Relaxed structures: ScTiNi

In ScTiNi, every Ni atom was replaced by Cu, Ru, Pd or Pt. Each began in the structure of ScTiNi, and the atoms and the lattice relaxed within its symmetry.

ScTiNi (P-62m), relaxed in r2SCAN+rVV10:
{"group": "P-62m", "cell": {"a": 6.291, "c": 4.36}, "sites": [["Ni", "1a", 0, 0, 0], ["Ni", "2d", "1/3", "2/3", 0.5], ["Sc", "3f", 0, 0.5884, 0], ["Ti", "3g", 0, 0.2605, 0.5]]}

ScTiCu (P-62m), spin-polarized, relaxed in PBEsol:
{"group": "P-62m", "cell": {"a": 6.475, "c": 4.263}, "sites": [["Cu", "1a", 0, 0, 0], ["Cu", "2d", "1/3", "2/3", 0.5], ["Sc", "3f", 0, 0.5892, 0], ["Ti", "3g", 0, 0.2489, 0.5]]}

ScTiCu (P-62m), spin-polarized, relaxed in r2SCAN+rVV10:
{"group": "P-62m", "cell": {"a": 6.479, "c": 4.358}, "sites": [["Cu", "1a", 0, 0, 0], ["Cu", "2d", "1/3", "2/3", 0.5], ["Sc", "3f", 0, 0.5884, 0], ["Ti", "3g", 0, 0.2471, 0.5]]}

ScTiRu (P-62m), relaxed in PBEsol:
{"group": "P-62m", "cell": {"a": 6.487, "c": 4.267}, "sites": [["Ru", "1a", 0, 0, 0], ["Ru", "2d", "1/3", "2/3", 0.5], ["Sc", "3f", 0, 0.5762, 0], ["Ti", "3g", 0, 0.2502, 0.5]]}

ScTiRu (P-62m), relaxed in r2SCAN+rVV10:
{"group": "P-62m", "cell": {"a": 6.503, "c": 4.325}, "sites": [["Ru", "1a", 0, 0, 0], ["Ru", "2d", "1/3", "2/3", 0.5], ["Sc", "3f", 0, 0.5763, 0], ["Ti", "3g", 0, 0.2513, 0.5]]}

ScTiPd (P-62m), relaxed in PBEsol:
{"group": "P-62m", "cell": {"a": 6.516, "c": 4.443}, "sites": [["Pd", "1a", 0, 0, 0], ["Pd", "2d", "1/3", "2/3", 0.5], ["Sc", "3f", 0, 0.5806, 0], ["Ti", "3g", 0, 0.248, 0.5]]}

ScTiPd (P-62m), relaxed in r2SCAN+rVV10:
{"group": "P-62m", "cell": {"a": 6.544, "c": 4.484}, "sites": [["Pd", "1a", 0, 0, 0], ["Pd", "2d", "1/3", "2/3", 0.5], ["Sc", "3f", 0, 0.5814, 0], ["Ti", "3g", 0, 0.2502, 0.5]]}

ScTiPt (P-62m), relaxed in PBEsol:
{"group": "P-62m", "cell": {"a": 6.547, "c": 4.388}, "sites": [["Pt", "1a", 0, 0, 0], ["Pt", "2d", "1/3", "2/3", 0.5], ["Sc", "3f", 0, 0.578, 0], ["Ti", "3g", 0, 0.2477, 0.5]]}

ScTiPt (P-62m), relaxed in r2SCAN+rVV10:
{"group": "P-62m", "cell": {"a": 6.573, "c": 4.417}, "sites": [["Pt", "1a", 0, 0, 0], ["Pt", "2d", "1/3", "2/3", 0.5], ["Sc", "3f", 0, 0.5786, 0], ["Ti", "3g", 0, 0.2495, 0.5]]}

ScTiPd (P-62m), held on the lattice of ScTiNi, relaxed in r2SCAN:
{"group": "P-62m", "cell": {"a": 6.308, "c": 4.376}, "sites": [["Pd", "1a", 0, 0, 0], ["Pd", "2d", "1/3", "2/3", 0.5], ["Sc", "3f", 0, 0.5746, 0], ["Ti", "3g", 0, 0.2467, 0.5]]}

ScTiPd (P-62m), held on the lattice of ScTiNi, relaxed in PBEsol:
{"group": "P-62m", "cell": {"a": 6.271, "c": 4.314}, "sites": [["Pd", "1a", 0, 0, 0], ["Pd", "2d", "1/3", "2/3", 0.5], ["Sc", "3f", 0, 0.5738, 0], ["Ti", "3g", 0, 0.2447, 0.5]]}

ScTiPd (P-62m), held on the lattice of ScTiNi, relaxed in r2SCAN+rVV10:
{"group": "P-62m", "cell": {"a": 6.291, "c": 4.36}, "sites": [["Pd", "1a", 0, 0, 0], ["Pd", "2d", "1/3", "2/3", 0.5], ["Sc", "3f", 0, 0.574, 0], ["Ti", "3g", 0, 0.2464, 0.5]]}
